Relaxed structures: C6H2Cl2O4

Hydrostatic pressure was applied to C6H2Cl2O4. The atoms and the lattice relaxed at each pressure.

C6H2Cl2O4 (P21/c), relaxed in r2SCAN+D3(BJ) (our DFT code):
{"group": "P2_1/c", "cell": {"a": 7.547, "b": 5.478, "c": 9.931, "beta": 124.13}, "sites": [["C", "4e", 0.0925, 0.1998, 0.1102], ["C", "4e", 0.1228, 0.6693, 0.4715], ["C", "4e", 0.2273, 0.0279, 0.0848], ["Cl", "4e", 0.2758, 0.6377, 0.9413], ["H", "4e", 0.3469, 0.1179, 0.759], ["O", "4e", 0.1925, 0.1248, 0.7159], ["O", "4e", 0.4205, 0.0681, 0.1646]]}

C6H2Cl2O4 (P21/c), relaxed in HSE06+D3(BJ) (our DFT code):
{"group": "P2_1/c", "cell": {"a": 7.588, "b": 5.482, "c": 10.203, "beta": 124.15}, "sites": [["C", "4e", 0.0927, 0.196, 0.1104], ["C", "4e", 0.1209, 0.6684, 0.4706], ["C", "4e", 0.2258, 0.0243, 0.0851], ["Cl", "4e", 0.2729, 0.6406, 0.9415], ["H", "4e", 0.3464, 0.127, 0.7575], ["O", "4e", 0.1934, 0.1322, 0.715], ["O", "4e", 0.4172, 0.0589, 0.1654]]}

C6H2Cl2O4 (P21/c), relaxed in PBEsol+D3(BJ) (SIESTA):
{"group": "P2_1/c", "cell": {"a": 7.431, "b": 5.388, "c": 9.541, "beta": 125.48}, "sites": [["C", "4e", 0.0992, 0.2099, 0.1152], ["C", "4e", 0.1283, 0.6729, 0.4716], ["C", "4e", 0.2365, 0.0341, 0.0876], ["Cl", "4e", 0.2819, 0.6296, 0.9388], ["H", "4e", 0.3666, 0.0771, 0.7734], ["O", "4e", 0.1999, 0.1096, 0.7257], ["O", "4e", 0.4392, 0.0824, 0.1712]]}

C6H2Cl2O4 (P21/c), at 1.5 GPa, relaxed in r2SCAN+D3(BJ) (our DFT code):
{"group": "P2_1/c", "cell": {"a": 7.419, "b": 5.434, "c": 9.413, "beta": 123.79}, "sites": [["C", "4e", 0.0925, 0.206, 0.1109], ["C", "4e", 0.1248, 0.6721, 0.4716], ["C", "4e", 0.2289, 0.0329, 0.0839], ["Cl", "4e", 0.2795, 0.6328, 0.9396], ["H", "4e", 0.3486, 0.1033, 0.7632], ["O", "4e", 0.1922, 0.1146, 0.7194], ["O", "4e", 0.4234, 0.0793, 0.1615]]}

C6H2Cl2O4 (P21/c), at 1.5 GPa, relaxed in rVV10 (our DFT code):
{"group": "P2_1/c", "cell": {"a": 7.418, "b": 5.473, "c": 9.381, "beta": 123.62}, "sites": [["C", "4e", 0.0919, 0.2067, 0.1107], ["C", "4e", 0.1263, 0.6711, 0.472], ["C", "4e", 0.2299, 0.0347, 0.0839], ["Cl", "4e", 0.2825, 0.6334, 0.9395], ["H", "4e", 0.3485, 0.0972, 0.7647], ["O", "4e", 0.19, 0.1114, 0.7196], ["O", "4e", 0.426, 0.0824, 0.1617]]}

C6H2Cl2O4 (P21/c), at 1.5 GPa, relaxed in HSE06+D3(BJ) (our DFT code):
{"group": "P2_1/c", "cell": {"a": 7.423, "b": 5.426, "c": 9.567, "beta": 123.44}, "sites": [["C", "4e", 0.0923, 0.2035, 0.1115], ["C", "4e", 0.1234, 0.672, 0.4702], ["C", "4e", 0.2276, 0.0297, 0.0842], ["Cl", "4e", 0.2779, 0.6341, 0.9391], ["H", "4e", 0.3476, 0.1102, 0.7618], ["O", "4e", 0.1925, 0.1197, 0.7189], ["O", "4e", 0.4206, 0.0711, 0.1626]]}

C6H2Cl2O4 (P21/c), at 1.5 GPa, relaxed in PBEsol+D3(BJ) (SIESTA):
{"group": "P2_1/c", "cell": {"a": 7.361, "b": 5.339, "c": 9.22, "beta": 125.38}, "sites": [["C", "4e", 0.0994, 0.2145, 0.1154], ["C", "4e", 0.1293, 0.6759, 0.4722], ["C", "4e", 0.2373, 0.0373, 0.0867], ["Cl", "4e", 0.2827, 0.6235, 0.9379], ["H", "4e", 0.3687, 0.0673, 0.7769], ["O", "4e", 0.2003, 0.1024, 0.7282], ["O", "4e", 0.4402, 0.0908, 0.1678]]}

C6H2Cl2O4 (P21/c), at 3 GPa, relaxed in r2SCAN+D3(BJ) (our DFT code):
{"group": "P2_1/c", "cell": {"a": 7.349, "b": 5.397, "c": 9.12, "beta": 123.81}, "sites": [["C", "4e", 0.0928, 0.21, 0.1112], ["C", "4e", 0.126, 0.6742, 0.4721], ["C", "4e", 0.23, 0.0359, 0.0834], ["Cl", "4e", 0.2813, 0.6289, 0.9391], ["H", "4e", 0.3506, 0.0937, 0.7665], ["O", "4e", 0.1926, 0.1081, 0.7218], ["O", "4e", 0.4253, 0.0863, 0.1594]]}

C6H2Cl2O4 (P21/c), at 3 GPa, relaxed in rVV10 (our DFT code):
{"group": "P2_1/c", "cell": {"a": 7.357, "b": 5.434, "c": 9.114, "beta": 123.6}, "sites": [["C", "4e", 0.0922, 0.2103, 0.1111], ["C", "4e", 0.1272, 0.6732, 0.4723], ["C", "4e", 0.2307, 0.0371, 0.0834], ["Cl", "4e", 0.2838, 0.6292, 0.9391], ["H", "4e", 0.3503, 0.0891, 0.7677], ["O", "4e", 0.1905, 0.1056, 0.7218], ["O", "4e", 0.4275, 0.0884, 0.1596]]}

C6H2Cl2O4 (P21/c), at 3 GPa, relaxed in HSE06+D3(BJ) (our DFT code):
{"group": "P2_1/c", "cell": {"a": 7.338, "b": 5.393, "c": 9.213, "beta": 123.37}, "sites": [["C", "4e", 0.0925, 0.208, 0.112], ["C", "4e", 0.1249, 0.6742, 0.4706], ["C", "4e", 0.2289, 0.0334, 0.0836], ["Cl", "4e", 0.2806, 0.6303, 0.9387], ["H", "4e", 0.3493, 0.0995, 0.7651], ["O", "4e", 0.1927, 0.1124, 0.7217], ["O", "4e", 0.423, 0.0797, 0.1603]]}

C6H2Cl2O4 (P21/c), at 3 GPa, relaxed in PBEsol+D3(BJ) (SIESTA):
{"group": "P2_1/c", "cell": {"a": 7.314, "b": 5.304, "c": 8.997, "beta": 125.39}, "sites": [["C", "4e", 0.0996, 0.2177, 0.1155], ["C", "4e", 0.1302, 0.678, 0.4728], ["C", "4e", 0.2378, 0.0394, 0.086], ["Cl", "4e", 0.2831, 0.619, 0.9374], ["H", "4e", 0.3708, 0.0603, 0.78], ["O", "4e", 0.2006, 0.0974, 0.73], ["O", "4e", 0.4408, 0.0968, 0.1651]]}

C6H2Cl2O4 (P21/c), at 6 GPa, relaxed in r2SCAN+D3(BJ) (our DFT code):
{"group": "P2_1/c", "cell": {"a": 7.259, "b": 5.335, "c": 8.768, "beta": 124.07}, "sites": [["C", "4e", 0.0936, 0.2151, 0.1117], ["C", "4e", 0.1276, 0.6771, 0.473], ["C", "4e", 0.2317, 0.0396, 0.0828], ["Cl", "4e", 0.2832, 0.6231, 0.9388], ["H", "4e", 0.3545, 0.0807, 0.7719], ["O", "4e", 0.194, 0.1002, 0.7256], ["O", "4e", 0.4283, 0.0952, 0.1564]]}

C6H2Cl2O4 (P21/c), at 6 GPa, relaxed in rVV10 (our DFT code):
{"group": "P2_1/c", "cell": {"a": 7.293, "b": 5.369, "c": 8.78, "beta": 124.07}, "sites": [["C", "4e", 0.0933, 0.2154, 0.1115], ["C", "4e", 0.1281, 0.6756, 0.4727], ["C", "4e", 0.2319, 0.0411, 0.0824], ["Cl", "4e", 0.2841, 0.6232, 0.9384], ["H", "4e", 0.3545, 0.0766, 0.7728], ["O", "4e", 0.1924, 0.0973, 0.7252], ["O", "4e", 0.4295, 0.0979, 0.156]]}

C6H2Cl2O4 (P21/c), at 6 GPa, relaxed in HSE06+D3(BJ) (our DFT code):
{"group": "P2_1/c", "cell": {"a": 7.243, "b": 5.334, "c": 8.796, "beta": 123.56}, "sites": [["C", "4e", 0.0933, 0.2137, 0.1125], ["C", "4e", 0.1263, 0.6773, 0.4712], ["C", "4e", 0.2305, 0.0375, 0.0828], ["Cl", "4e", 0.2824, 0.6239, 0.9378], ["H", "4e", 0.3531, 0.0858, 0.7703], ["O", "4e", 0.1942, 0.1033, 0.7255], ["O", "4e", 0.4258, 0.0895, 0.157]]}

C6H2Cl2O4 (P21/c), at 6 GPa, relaxed in PBEsol+D3(BJ) (SIESTA):
{"group": "P2_1/c", "cell": {"a": 7.24, "b": 5.248, "c": 8.687, "beta": 125.29}, "sites": [["C", "4e", 0.0997, 0.2222, 0.1154], ["C", "4e", 0.1317, 0.6814, 0.4742], ["C", "4e", 0.2384, 0.0419, 0.0852], ["Cl", "4e", 0.2842, 0.6123, 0.9374], ["H", "4e", 0.3744, 0.051, 0.7845], ["O", "4e", 0.2008, 0.0903, 0.7322], ["O", "4e", 0.4416, 0.1044, 0.1615]]}
